Relaxed structures: Pb5Se3Te2

Films of Pb5Se3Te2 with (100) faces were cut to different thicknesses. Each has the bulk's composition, and bare surfaces. Indices refer to the conventional cell of the ordered crystal (C2/m). On the cubic axes of the simpler crystal in which Se and Te aren't told apart, (100) is of the type {211}. The in-plane lattice was held at the bulk's, and all atoms relaxed.

Pb5Se3Te2 (C2/m), relaxed in PBEsol (GPAW):
{"group": "C2/m", "cell": {"a": 14.609, "b": 4.405, "c": 10.765, "beta": 119.47}, "sites": [["Pb", "2c", 0, 0, 0.5], ["Pb", "4i", 0.1026, 0.5, 0.908], ["Pb", "4i", 0.2031, 0, 0.2832], ["Se", "2a", 0, 0, 0], ["Se", "4i", 0.1916, 0, 0.8008], ["Te", "4i", 0.1048, 0.5, 0.396]]}

The (100) surface of Pb5Se3Te2 (C2/m), 6.4 Å film, relaxed in PBEsol (GPAW):
10
Lattice="10.7644 0 0 0 4.4048 0 0 0 18.1769" pbc="T T F"
Se 10.686 2.202 6.746
Pb 5.119 2.202 6.866
Pb 1.458 0 7.641
Te 7.032 0 7.669
Se 3.594 2.202 9.088
Pb 8.976 2.202 9.088
Te 0.156 0 10.508
Pb 5.73 0 10.536
Pb 2.069 2.202 11.311
Se 7.266 2.202 11.431

The (100) surface of Pb5Se3Te2 (C2/m), 12.7 Å film, relaxed in PBEsol (GPAW):
20
Lattice="10.7644 0 0 0 4.4048 0 0 0 24.5471" pbc="T T F"
Se 0.007 2.202 6.683
Pb 5.069 2.202 6.898
Pb 1.553 0 7.614
Te 6.977 0 7.596
Pb 9.108 2.202 8.941
Se 3.573 2.202 9.253
Te 0.116 0 10.341
Pb 5.273 0 10.397
Se 7.152 2.202 11.564
Pb 2.066 2.202 11.828
Pb 8.715 0 12.719
Se 3.63 0 12.983
Pb 5.508 2.202 14.15
Te 10.666 2.202 14.206
Se 7.209 0 15.294
Pb 1.673 0 15.606
Pb 9.228 2.202 16.933
Te 3.804 2.202 16.951
Pb 5.712 0 17.649
Se 0.01 0 17.864

The (100) surface of Pb5Se3Te2 (C2/m), 19.1 Å film, relaxed in PBEsol (GPAW):
30
Lattice="10.7644 0 0 0 4.4048 0 0 0 30.9174" pbc="T T F"
Se 10.76 2.202 6.716
Pb 5.081 2.202 6.894
Te 7.009 0 7.588
Pb 1.548 0 7.65
Pb 9.087 2.202 8.964
Se 3.606 2.202 9.242
Te 0.096 0 10.369
Pb 5.338 0 10.372
Se 7.142 2.202 11.59
Pb 2.01 2.202 11.783
Pb 8.739 0 12.848
Se 3.664 0 13.008
Pb 5.491 2.202 14.119
Te 10.689 2.202 14.131
Pb 1.805 0 15.459
Se 7.188 0 15.459
Te 3.686 2.202 16.787
Pb 8.884 2.202 16.798
Se 10.712 0 17.909
Pb 5.637 0 18.069
Pb 1.601 2.202 19.134
Se 7.233 2.202 19.327
Te 3.515 0 20.549
Pb 9.038 0 20.546
Se 0.005 2.202 21.675
Pb 5.289 2.202 21.953
Pb 2.063 0 23.267
Te 7.366 0 23.329
Pb 9.294 2.202 24.023
Se 3.615 2.202 24.201
